Relaxed structures: RuAl2

In RuAl2, one Al atom in 18 was replaced by Ni, As or Hg. All runs used one cell of 27 atoms, in which the atoms and the lattice relaxed.

Ni substituting for Al in RuAl2 (I4/mmm), 1 in 18, spin-polarized, relaxed in r2SCAN:
{"group": "I4mm", "cell": {"a": 9.273, "c": 8.547}, "sites": [["Al", "2a", 0, 0, 0.989], ["Al", "8c", 0.1555, 0.1555, 0.4864], ["Al", "8c", 0.1725, 0.1725, 0.1697], ["Al", "8d", 0, 0.3232, 0.6837], ["Al", "8d", 0, 0.3422, 0.9963], ["Ni", "2a", 0, 0, 0.6543], ["Ru", "2a", 0, 0, 0.3077], ["Ru", "8c", 0.1683, 0.1683, 0.8488], ["Ru", "8d", 0, 0.3335, 0.3275]]}

Ni substituting for Al in RuAl2 (I4/mmm), 1 in 18, spin-polarized, relaxed in PBEsol:
{"group": "I4mm", "cell": {"a": 9.264, "c": 8.538}, "sites": [["Al", "2a", 0, 0, 0.9887], ["Al", "8c", 0.1551, 0.1551, 0.4859], ["Al", "8c", 0.1728, 0.1728, 0.1693], ["Al", "8d", 0, 0.3226, 0.6841], ["Al", "8d", 0, 0.3428, 0.9966], ["Ni", "2a", 0, 0, 0.6548], ["Ru", "2a", 0, 0, 0.3067], ["Ru", "8c", 0.1684, 0.1684, 0.8496], ["Ru", "8d", 0, 0.3335, 0.3269]]}

As substituting for Al in RuAl2 (I4/mmm), 1 in 18, spin-polarized, relaxed in r2SCAN:
{"group": "I4mm", "cell": {"a": 9.445, "c": 8.359}, "sites": [["Al", "2a", 0, 0, 0.9976], ["Al", "8c", 0.1661, 0.1661, 0.1781], ["Al", "8c", 0.1712, 0.1712, 0.4947], ["Al", "8d", 0, 0.3288, 0.9907], ["Al", "8d", 0, 0.3403, 0.6714], ["As", "2a", 0, 0, 0.6693], ["Ru", "2a", 0, 0, 0.3377], ["Ru", "8c", 0.1634, 0.1634, 0.8274], ["Ru", "8d", 0, 0.3323, 0.3366]]}

As substituting for Al in RuAl2 (I4/mmm), 1 in 18, spin-polarized, relaxed in PBEsol (doubtful):
{"group": "I4mm", "cell": {"a": 9.432, "c": 8.338}, "sites": [["Al", "2a", 0, 0, 0.9982], ["Al", "8c", 0.1664, 0.1664, 0.1775], ["Al", "8c", 0.1707, 0.1707, 0.4947], ["Al", "8d", 0, 0.3293, 0.9909], ["Al", "8d", 0, 0.3395, 0.6715], ["As", "2a", 0, 0, 0.6692], ["Ru", "2a", 0, 0, 0.3374], ["Ru", "8c", 0.1634, 0.1634, 0.828], ["Ru", "8d", 0, 0.3319, 0.3362]]}

Hg substituting for Al in RuAl2 (I4/mmm), 1 in 18, relaxed in r2SCAN:
{"group": "I4mm", "cell": {"a": 9.39, "c": 8.561}, "sites": [["Al", "2a", 0, 0, 0.994], ["Al", "8c", 0.1651, 0.1651, 0.4847], ["Al", "8c", 0.1699, 0.1699, 0.1715], ["Al", "8d", 0, 0.3309, 0.6807], ["Al", "8d", 0, 0.3387, 0.995], ["Hg", "2a", 0, 0, 0.6543], ["Ru", "2a", 0, 0, 0.315], ["Ru", "8c", 0.1699, 0.1699, 0.846], ["Ru", "8d", 0, 0.3335, 0.3313]]}

Hg substituting for Al in RuAl2 (I4/mmm), 1 in 18, relaxed in PBEsol:
{"group": "I4mm", "cell": {"a": 9.382, "c": 8.543}, "sites": [["Al", "2a", 0, 0, 0.9938], ["Al", "8c", 0.1646, 0.1646, 0.4845], ["Al", "8c", 0.17, 0.17, 0.1711], ["Al", "8d", 0, 0.3303, 0.6809], ["Al", "8d", 0, 0.339, 0.9952], ["Hg", "2a", 0, 0, 0.6552], ["Ru", "2a", 0, 0, 0.3147], ["Ru", "8c", 0.1699, 0.1699, 0.8464], ["Ru", "8d", 0, 0.3335, 0.331]]}
